Relaxed structures: InSb

The amount of Ti in strained InSb was varied, by putting it in place of one In atom in cells of 32, 16 and 8 atoms. In each cell the atoms and the lattice normal to the strained plane relaxed.

InSb (Cmc21), under +3.6% of biaxial strain in the (11-20) plane, relaxed in PBE (VASP):
{"group": "Cmc2_1", "cell": {"a": 4.594, "b": 8.365, "c": 7.946}, "sites": [["In", "4a", 0, 0.3329, 0.9895], ["Sb", "4a", 0, 0.3389, 0.3605]]}

Ti substituting for In in InSb (Cmc21), under +3.6% of biaxial strain in the (11-20) plane, 6.25% Ti, spin-polarized, relaxed in PBE (VASP):
32
Lattice="7.9456 8.3652 0 7.9456 -8.3652 0 7.9456 0 -9.1273" pbc="T T T"
Sb 18.793 -1.394 -6.994
In 7.849 -1.399 -6.855
In 15.827 -1.397 -6.858
Sb 14.78 1.339 -6.853
In 11.831 1.407 -6.86
In 19.787 1.391 -6.859
Sb 14.787 -7.018 -6.844
Sb 10.8 -1.342 -6.833
Sb 10.808 -5.535 -4.569
Sb 6.847 -2.839 -4.558
Sb 14.792 -2.839 -4.569
In 7.864 2.783 -4.553
Sb 10.808 2.831 -4.559
In 15.809 2.783 -4.574
In 11.843 5.579 -4.602
In 11.843 -2.786 -4.526
In 7.881 -1.397 -2.27
In 15.795 -1.399 -2.273
Sb 6.834 1.339 -2.274
Sb 14.787 1.347 -2.283
In 3.885 1.407 -2.267
In 11.841 1.391 -2.269
Sb 10.8 7.023 -2.294
Sb 10.848 -1.394 -2.134
In 7.876 -5.58 0
In 3.898 -2.786 0
Sb 6.832 -2.847 0
Ti 11.852 -2.815 0
In 7.845 2.808 0
Sb 10.792 2.85 0
Sb 2.89 2.955 0
Sb 6.703 5.535 0

Ti substituting for In in InSb (Cmc21), under +3.6% of biaxial strain in the (11-20) plane, 12.5% Ti, spin-polarized, relaxed in PBE (VASP):
16
Lattice="0 0 9.0645 7.9456 0 -4.5322 0 8.3652 4.5322" pbc="T T T"
Sb 6.842 1.338 -2.267
In 7.845 2.812 0
Sb 2.905 2.941 0
Sb 6.707 5.533 0
Sb 2.89 6.979 2.16
Sb 6.842 1.338 2.267
In 3.889 1.392 2.266
In 7.872 6.963 2.256
In 7.891 2.785 4.532
Sb 2.837 2.85 4.532
Sb 6.841 5.513 4.532
In 3.901 5.58 4.532
In 3.889 1.392 6.798
In 7.872 6.963 6.808
Sb 2.89 6.979 6.905
Ti 3.899 5.562 9.064

Ti substituting for In in InSb (Cmc21), under +3.6% of biaxial strain in the (11-20) plane, 25% Ti, spin-polarized, relaxed in PBE (VASP) (doubtful):
8
Lattice="0 0 -4.4767 0 4.1826 2.2384 15.8911 0 0" pbc="T T T"
Sb 6.885 1.32 -2.238
Sb 14.572 1.348 -2.238
In 3.917 1.391 -2.238
Ti 11.812 1.37 -2.238
In 7.962 2.784 0
Sb 10.947 2.847 0
In 15.755 2.813 0
Sb 2.839 2.857 0
